Relaxed structures: Hg4SeS3

One point defect at a time was put into Hg4SeS3: Hg-on-Se antisite; S vacancy; Hg vacancy. The perfect cell has 32 atoms. Its lattice was held, and the atoms relaxed.

A neutral Hg-on-Se antisite in Hg4SeS3 (P-43m), 32-atom cell, relaxed in PBEsol (VASP):
{"group": "I-43m", "cell": {"a": 11.906}, "sites": [["Hg", "2a", 0, 0, 0], ["Hg", "8c", 0.1386, 0.1386, 0.1386], ["Hg", "24g", 0.1271, 0.3726, 0.3726], ["S", "24g", 0.0016, 0.2506, 0.7494], ["Se", "6b", 0, 0, 0.5]]}

A neutral S vacancy in Hg4SeS3 (P-43m), 32-atom cell, relaxed in PBEsol (VASP):
{"group": "C2", "cell": {"a": 16.838, "b": 11.906, "c": 11.906, "beta": 135.0}, "sites": [["Hg", "4c", 0.0806, 0.6519, 0.6634], ["Hg", "4c", 0.1109, 0.6182, 0.2361], ["Hg", "4c", 0.1217, 0.1265, 0.2334], ["Hg", "4c", 0.1247, 0.3702, 0.4955], ["Hg", "4c", 0.1249, 0.1297, 0.7545], ["Hg", "4c", 0.126, 0.3678, 0.9823], ["Hg", "4c", 0.133, 0.8637, 0.0029], ["Hg", "4c", 0.1483, 0.8974, 0.484], ["S", "2a", 0, 0.2591, 0], ["S", "2a", 0, 0.7512, 0], ["S", "2b", 0, 0.2476, 0.5], ["S", "4c", 0.004, 0.003, 0.762], ["S", "4c", 0.0046, 0.4993, 0.7469], ["S", "4c", 0.235, 0.7348, 0.9701], ["S", "4c", 0.2493, 0.2394, 0.5015], ["Se", "4c", 0.2431, 0.5, 0.75], ["Se", "4c", 0.2491, 0.4963, 0.2469]]}

A neutral Hg vacancy in Hg4SeS3 (P-43m), 32-atom cell, relaxed in PBEsol (VASP):
{"group": "R3m", "cell": {"a": 16.838, "c": 10.311}, "sites": [["Hg", "9b", 0.0815, 0.163, 0.6827], ["Hg", "9b", 0.1587, 0.0793, 0.3324], ["Hg", "9b", 0.1672, 0.3343, 0.3273], ["Hg", "18c", 0.0091, 0.2511, 0.9977], ["S", "9b", 0.0787, 0.1574, 0.9253], ["S", "9b", 0.1647, 0.0823, 0.5818], ["S", "18c", 0.0841, 0.4171, 0.9166], ["Se", "3a", 0, 0, 0.2148], ["Se", "9b", 0.0003, 0.5002, 0.2524]]}
